Relaxed structures: Pb2MgGeS4

In Pb2MgGeS4, a fraction x of the S atoms was replaced by Se. Every composition used one cell of 16 atoms with 8 of these sites, and the atoms and the lattice relaxed.

Pb2MgGeS4 (Pmm2), relaxed in HSE06 (VASP):
{"group": "Pmm2", "cell": {"a": 3.911, "b": 5.729, "c": 8.125}, "sites": [["Ge", "1c", 0.5, 0, 0.6046], ["Mg", "1b", 0, 0.5, 0.378], ["Pb", "1b", 0, 0.5, 0.8645], ["Pb", "1c", 0.5, 0, 0.1216], ["S", "1a", 0, 0, 0.4023], ["S", "1a", 0, 0, 0.8649], ["S", "1d", 0.5, 0.5, 0.166], ["S", "1d", 0.5, 0.5, 0.5982]]}

Pb2MgGeS4 (Pmm2), relaxed in r2SCAN (VASP):
{"group": "Pmm2", "cell": {"a": 3.911, "b": 5.735, "c": 8.156}, "sites": [["Ge", "1a", 0, 0, 0.6033], ["Mg", "1d", 0.5, 0.5, 0.3785], ["Pb", "1a", 0, 0, 0.1203], ["Pb", "1d", 0.5, 0.5, 0.8649], ["S", "1b", 0, 0.5, 0.1671], ["S", "1b", 0, 0.5, 0.5981], ["S", "1c", 0.5, 0, 0.4028], ["S", "1c", 0.5, 0, 0.8651]]}

Pb2MgGeS4 (Pmm2), relaxed in rSCAN (VASP):
{"group": "Pmm2", "cell": {"a": 3.909, "b": 5.729, "c": 8.118}, "sites": [["Ge", "1c", 0.5, 0, 0.6044], ["Mg", "1b", 0, 0.5, 0.3787], ["Pb", "1b", 0, 0.5, 0.8661], ["Pb", "1c", 0.5, 0, 0.1214], ["S", "1a", 0, 0, 0.4013], ["S", "1a", 0, 0, 0.8645], ["S", "1d", 0.5, 0.5, 0.1655], ["S", "1d", 0.5, 0.5, 0.5982]]}

Pb4Mg2Ge2SeS7 (Fmm2), unstable to distortion according to a learned potential, relaxed in PBEsol (VASP):
{"group": "Fmm2", "cell": {"a": 7.831, "b": 11.348, "c": 16.086}, "sites": [["Ge", "8d", 0.2459, 0, 0.4409], ["Mg", "8c", 0, 0.2439, 0.5595], ["Pb", "8c", 0, 0.2495, 0.8148], ["Pb", "8d", 0.2458, 0, 0.6883], ["S", "4a", 0, 0, 0.3233], ["S", "4a", 0, 0, 0.5524], ["S", "4a", 0, 0, 0.8286], ["S", "8b", 0.25, 0.25, 0.1682], ["S", "8b", 0.25, 0.25, 0.4489], ["Se", "4a", 0, 0, 0.0545]]}

Pb4Mg2Ge2SeS7 (Fmm2), unstable to distortion according to a learned potential, relaxed in r2SCAN (VASP):
{"group": "Fmm2", "cell": {"a": 7.885, "b": 11.488, "c": 16.366}, "sites": [["Ge", "8d", 0.2438, 0, 0.4453], ["Mg", "8c", 0, 0.2457, 0.5614], ["Pb", "8c", 0, 0.2488, 0.818], ["Pb", "8d", 0.2475, 0, 0.6912], ["S", "4a", 0, 0, 0.3162], ["S", "4a", 0, 0, 0.5478], ["S", "4a", 0, 0, 0.8204], ["S", "8b", 0.25, 0.25, 0.1666], ["S", "8b", 0.25, 0.25, 0.45], ["Se", "4a", 0, 0, 0.0508]]}

Pb2MgGeSe2S2 (C2), unstable to distortion according to a learned potential, relaxed in HSE06 (VASP):
{"group": "C2", "cell": {"a": 7.967, "b": 16.64, "c": 7.054, "beta": 124.22}, "sites": [["Ge", "4c", 0.2364, 0.4482, 0.9868], ["Mg", "4c", 0.248, 0.561, 0.497], ["Pb", "4c", 0.2479, 0.8173, 0.4861], ["Pb", "4c", 0.2494, 0.1899, 0.9877], ["S", "2a", 0, 0.5456, 0], ["S", "2a", 0, 0.8173, 0], ["S", "2b", 0, 0.1603, 0.5], ["S", "2b", 0, 0.4566, 0.5], ["Se", "2a", 0, 0.0522, 0], ["Se", "2a", 0, 0.316, 0], ["Se", "2b", 0, 0.6745, 0.5], ["Se", "2b", 0, 0.9449, 0.5]]}

Pb2MgGeSe2S2 (C2), unstable to distortion according to a learned potential, relaxed in PBEsol (VASP):
{"group": "C2", "cell": {"a": 7.92, "b": 16.355, "c": 6.989, "beta": 124.43}, "sites": [["Ge", "4c", 0.2458, 0.4431, 0.9907], ["Mg", "4c", 0.2413, 0.5589, 0.4841], ["Pb", "4c", 0.2471, 0.3141, 0.5107], ["Pb", "4c", 0.2475, 0.6865, 0.0115], ["S", "2a", 0, 0.5505, 0], ["S", "2a", 0, 0.8302, 0], ["S", "2b", 0, 0.1628, 0.5], ["S", "2b", 0, 0.4534, 0.5], ["Se", "2a", 0, 0.057, 0], ["Se", "2a", 0, 0.322, 0], ["Se", "2b", 0, 0.6741, 0.5], ["Se", "2b", 0, 0.9447, 0.5]]}

Pb2MgGeSe2S2 (C2), unstable to distortion according to a learned potential, relaxed in r2SCAN (VASP):
{"group": "C2", "cell": {"a": 7.966, "b": 16.719, "c": 7.06, "beta": 124.16}, "sites": [["Ge", "4c", 0.2356, 0.4491, 0.9861], ["Mg", "4c", 0.2487, 0.5608, 0.498], ["Pb", "4c", 0.2489, 0.8172, 0.4864], ["Pb", "4c", 0.2496, 0.1907, 0.9878], ["S", "2a", 0, 0.5453, 0], ["S", "2a", 0, 0.8165, 0], ["S", "2b", 0, 0.1593, 0.5], ["S", "2b", 0, 0.457, 0.5], ["Se", "2a", 0, 0.0517, 0], ["Se", "2a", 0, 0.3158, 0], ["Se", "2b", 0, 0.6743, 0.5], ["Se", "2b", 0, 0.9445, 0.5]]}

Pb2MgGeSe2S2 (C2), unstable to distortion according to a learned potential, relaxed in rSCAN (VASP):
{"group": "C2", "cell": {"a": 7.964, "b": 16.636, "c": 7.055, "beta": 124.2}, "sites": [["Ge", "4c", 0.2371, 0.4485, 0.9872], ["Mg", "4c", 0.248, 0.5608, 0.4964], ["Pb", "4c", 0.2496, 0.69, 0.0118], ["Pb", "4c", 0.2499, 0.8168, 0.4869], ["S", "2a", 0, 0.5461, 0], ["S", "2a", 0, 0.8173, 0], ["S", "2b", 0, 0.1606, 0.5], ["S", "2b", 0, 0.4563, 0.5], ["Se", "2a", 0, 0.0524, 0], ["Se", "2a", 0, 0.3159, 0], ["Se", "2b", 0, 0.6745, 0.5], ["Se", "2b", 0, 0.9448, 0.5]]}

Pb2MgGeSe3S (Pmm2), relaxed in HSE06 (VASP):
{"group": "Pmm2", "cell": {"a": 4.021, "b": 5.933, "c": 8.378}, "sites": [["Ge", "1a", 0, 0, 0.5933], ["Mg", "1d", 0.5, 0.5, 0.3803], ["Pb", "1a", 0, 0, 0.1241], ["Pb", "1d", 0.5, 0.5, 0.8691], ["S", "1c", 0.5, 0, 0.4035], ["Se", "1b", 0, 0.5, 0.1633], ["Se", "1b", 0, 0.5, 0.599], ["Se", "1c", 0.5, 0, 0.8674]]}

Pb2MgGeSe3S (Pmm2), relaxed in PBEsol (VASP):
{"group": "Pmm2", "cell": {"a": 4.006, "b": 5.865, "c": 8.231}, "sites": [["Ge", "1a", 0, 0, 0.6001], ["Mg", "1d", 0.5, 0.5, 0.3825], ["Pb", "1a", 0, 0, 0.1289], ["Pb", "1d", 0.5, 0.5, 0.8734], ["S", "1c", 0.5, 0, 0.3966], ["Se", "1b", 0, 0.5, 0.1615], ["Se", "1b", 0, 0.5, 0.6014], ["Se", "1c", 0.5, 0, 0.8555]]}

Pb2MgGeSe3S (Pmm2), relaxed in r2SCAN (VASP):
{"group": "Pmm2", "cell": {"a": 4.02, "b": 5.937, "c": 8.408}, "sites": [["Ge", "1c", 0.5, 0, 0.5921], ["Mg", "1b", 0, 0.5, 0.3806], ["Pb", "1b", 0, 0.5, 0.8693], ["Pb", "1c", 0.5, 0, 0.123], ["S", "1a", 0, 0, 0.4039], ["Se", "1a", 0, 0, 0.8676], ["Se", "1d", 0.5, 0.5, 0.1643], ["Se", "1d", 0.5, 0.5, 0.5992]]}

Pb2MgGeSe4 (Pmm2), relaxed in HSE06 (VASP):
{"group": "Pmm2", "cell": {"a": 4.085, "b": 5.942, "c": 8.401}, "sites": [["Ge", "1c", 0.5, 0, 0.607], ["Mg", "1b", 0, 0.5, 0.3791], ["Pb", "1b", 0, 0.5, 0.8688], ["Pb", "1c", 0.5, 0, 0.1205], ["Se", "1a", 0, 0, 0.3988], ["Se", "1a", 0, 0, 0.8625], ["Se", "1d", 0.5, 0.5, 0.1618], ["Se", "1d", 0.5, 0.5, 0.6016]]}

Pb2MgGeSe4 (Pmm2), relaxed in PBEsol (VASP):
{"group": "Pmm2", "cell": {"a": 4.063, "b": 5.881, "c": 8.289}, "sites": [["Ge", "1a", 0, 0, 0.6134], ["Mg", "1d", 0.5, 0.5, 0.3815], ["Pb", "1a", 0, 0, 0.1242], ["Pb", "1d", 0.5, 0.5, 0.873], ["Se", "1b", 0, 0.5, 0.1598], ["Se", "1b", 0, 0.5, 0.6033], ["Se", "1c", 0.5, 0, 0.3929], ["Se", "1c", 0.5, 0, 0.852]]}

Pb2MgGeSe4 (Pmm2), relaxed in r2SCAN (VASP):
{"group": "Pmm2", "cell": {"a": 4.086, "b": 5.951, "c": 8.435}, "sites": [["Ge", "1a", 0, 0, 0.6052], ["Mg", "1d", 0.5, 0.5, 0.3792], ["Pb", "1a", 0, 0, 0.1185], ["Pb", "1d", 0.5, 0.5, 0.8688], ["Se", "1b", 0, 0.5, 0.1629], ["Se", "1b", 0, 0.5, 0.6017], ["Se", "1c", 0.5, 0, 0.3998], ["Se", "1c", 0.5, 0, 0.8638]]}
